Crystal record: LuScCu2O2Se2 (P4mm)

The starting structure is a calculated one from the Open Quantum Materials Database.

How was it computed?
The geometry is from r2SCAN (VASP, 520 eV cutoff) under symmetry constraints. Single-point runs followed with the hybrid HSE06 (VASP). Values from PBEsol (VASP) and LDA+U (GPAW; U = 5.0 eV on Cu 3d) follow a separate relaxation.

Computing times, on virtual CPUs of a shared Intel Xeon server
Method | k-points | One run
r2SCAN (VASP) | 6×6×3 | not given
PBEsol (VASP) | 6×6×3 | not given
LDA+U (GPAW) | 6×6×3 | 3.1 min on 2 CPUs
mBJ (VASP) | 6×6×3 | not given
TASK (VASP) | 6×6×3 | not given
RS-DDH (VASP) | 4×4×2 | not given
HSE06 (VASP) | 4×4×2 | not given
One run is the wall time to compute the 8-atom cell from scratch, at fixed geometry with those k-points, plus any analysis of its bands, orbitals and charges, which differs between methods. One run of RS-DDH (VASP) leaves out the run for its permittivity. Semilocal runs correct the energies, forces and stresses of HSE06 (VASP) for a coarse k-mesh, and a single run's time leaves them out.

Optical values are for the mean permittivity over polarisations, from direct transitions, broadened by 0.1 eV or more, and lack excitons, local fields and phonons. They have a k-mesh of their own (14×14×6), which can leave them a few per cent off. For HSE06 they come from the transitions of r2SCAN, all moved by the difference between the direct gaps, which can jump by a few tenths of an eV where that gap changes its k-point or its bands. The onset of absorption is not the band gap. In tests on known crystals, it was typically 23% too low in PBEsol and 8% too low in r2SCAN, but 9% too high with the hybrid HSE06. In tests on transparent crystals, the index at 589 nm was typically 11% too high in PBEsol and 6% too high in r2SCAN, and 3 or 4% off with the hybrid HSE06. In tests on known crystals, the index and extinction at 193 nm were typically 0.1 off, and at times 0.6. A method whose gap is too narrow can find absorption in a crystal that is really transparent at that wavelength. The HSE06 k-mesh is coarse, which can put its gap about 0.05 eV off.

Where are the atoms?
The crystal is tetragonal (P4mm). Its primitive cell in fractional coordinates:
a, b, c = 3.749, 3.749, 8.734 Å; α, β, γ = 90°, 90°, 90°
O 0.5 0 0.87
O 0 0.5 0.87
Sc 0.5 0.5 0.7605
Cu 0.5 0 0.3788
Cu 0 0.5 0.3788
Se 0 0 0.5654
Se 0.5 0.5 0.1851
Lu 0 0 0.0014

Lu has 4 O at 2.20 Å; Sc has 4 O at 2.10 Å.

What does the calculation predict?
Property | r2SCAN | HSE06 | PBEsol | LDA+U
Band gap (eV) | 1.51 | 2.33 | 1.22 | 1.43
Formation energy (eV/atom) | −2.082 | n/a | −1.919 | n/a
Volume per atom (Å³) | 15.35 | n/a | 14.90 | 14.41
Onset of strong absorption (10 per μm), in eV | 2.29 | 2.91 | 2.01 | n/a
Reflectance at 589 nm (%) | 29.6 | 24.7 | 36.5 | n/a
Refractive index at 589 nm | 3.38 | 2.97 | 3.88 | n/a
Extinction coefficient at 193 nm | 2.10 | 1.54 | 2.17 | n/a
Bulk modulus (GPa) | n/a | n/a | 98 | n/a
Harmonic-mean electron mass (m_e) | 1.610 | n/a | n/a | 1.687

In r2SCAN the valence edge is mainly Cu d and Se p. All-electron PBEsol in the program FLEUR disagrees on the harmonic-mean electron mass, giving 0.204 m_e.

What is known of its stability?
At 0 K, PBEsol finds no imaginary vibration at the zone centre.